Relaxed structures: BaSrZr2S6

In BaSrZr2S6, every S atom was replaced by Se or Te. Each began in the structure of BaSrZr2S6, and the atoms and the lattice relaxed within its symmetry.

BaSrZr2Se6 (P-6m2), held on the lattice of BaSrZr2S6, relaxed in PBE (GPAW):
{"group": "P-6m2", "cell": {"a": 6.839, "c": 6.235}, "sites": [["Ba", "1c", "1/3", "2/3", 0], ["Se", "3j", 0.3055, 0.1528, 0], ["Se", "3k", 0.0272, 0.5136, 0.5], ["Sr", "1b", 0, 0, 0.5], ["Zr", "2i", "2/3", "1/3", 0.2499]]}
